Relaxed structures: SnAs

Hydrostatic pressure was applied to SnAs. The atoms and the lattice relaxed at each pressure.

SnAs (Fm-3m), relaxed in PBEsol (VASP):
{"group": "Fm-3m", "cell": {"a": 5.716}, "sites": [["As", "4a", 0, 0, 0], ["Sn", "4b", 0, 0, 0.5]]}

SnAs (Fm-3m), relaxed in PBE+D3(BJ) (Quantum ESPRESSO):
{"group": "Fm-3m", "cell": {"a": 5.721}, "sites": [["As", "4a", 0, 0, 0], ["Sn", "4b", 0, 0, 0.5]]}

SnAs (Fm-3m), relaxed in r2SCAN (GPAW):
{"group": "Fm-3m", "cell": {"a": 5.743}, "sites": [["As", "4a", 0, 0, 0], ["Sn", "4b", 0, 0, 0.5]]}

SnAs (Fm-3m), at 1 GPa, relaxed in PBEsol (VASP):
{"group": "Fm-3m", "cell": {"a": 5.69}, "sites": [["As", "4a", 0, 0, 0], ["Sn", "4b", 0, 0, 0.5]]}

SnAs (Fm-3m), at 1 GPa, relaxed in PBE+D3(BJ) (Quantum ESPRESSO):
{"group": "Fm-3m", "cell": {"a": 5.696}, "sites": [["As", "4a", 0, 0, 0], ["Sn", "4b", 0, 0, 0.5]]}

SnAs (Fm-3m), at 1 GPa, relaxed in r2SCAN (GPAW):
{"group": "Fm-3m", "cell": {"a": 5.718}, "sites": [["As", "4a", 0, 0, 0], ["Sn", "4b", 0, 0, 0.5]]}

SnAs (Fm-3m), at 2 GPa, relaxed in PBEsol (VASP):
{"group": "Fm-3m", "cell": {"a": 5.667}, "sites": [["As", "4a", 0, 0, 0], ["Sn", "4b", 0, 0, 0.5]]}

SnAs (Fm-3m), at 2 GPa, relaxed in PBE+D3(BJ) (Quantum ESPRESSO):
{"group": "Fm-3m", "cell": {"a": 5.672}, "sites": [["As", "4a", 0, 0, 0], ["Sn", "4b", 0, 0, 0.5]]}

SnAs (Fm-3m), at 2 GPa, relaxed in r2SCAN (GPAW):
{"group": "Fm-3m", "cell": {"a": 5.694}, "sites": [["As", "4a", 0, 0, 0], ["Sn", "4b", 0, 0, 0.5]]}

SnAs (Fm-3m), at 3 GPa, relaxed in PBEsol (VASP):
{"group": "Fm-3m", "cell": {"a": 5.644}, "sites": [["As", "4a", 0, 0, 0], ["Sn", "4b", 0, 0, 0.5]]}

SnAs (Fm-3m), at 3 GPa, relaxed in PBE+D3(BJ) (Quantum ESPRESSO):
{"group": "Fm-3m", "cell": {"a": 5.649}, "sites": [["As", "4a", 0, 0, 0], ["Sn", "4b", 0, 0, 0.5]]}

SnAs (Fm-3m), at 3 GPa, relaxed in r2SCAN (GPAW):
{"group": "Fm-3m", "cell": {"a": 5.672}, "sites": [["As", "4a", 0, 0, 0], ["Sn", "4b", 0, 0, 0.5]]}

SnAs (Fm-3m), at 4 GPa, relaxed in PBEsol (VASP):
{"group": "Fm-3m", "cell": {"a": 5.624}, "sites": [["As", "4a", 0, 0, 0], ["Sn", "4b", 0, 0, 0.5]]}

SnAs (Fm-3m), at 4 GPa, relaxed in PBE+D3(BJ) (Quantum ESPRESSO):
{"group": "Fm-3m", "cell": {"a": 5.629}, "sites": [["As", "4a", 0, 0, 0], ["Sn", "4b", 0, 0, 0.5]]}

SnAs (Fm-3m), at 4 GPa, relaxed in r2SCAN (GPAW):
{"group": "Fm-3m", "cell": {"a": 5.651}, "sites": [["As", "4a", 0, 0, 0], ["Sn", "4b", 0, 0, 0.5]]}
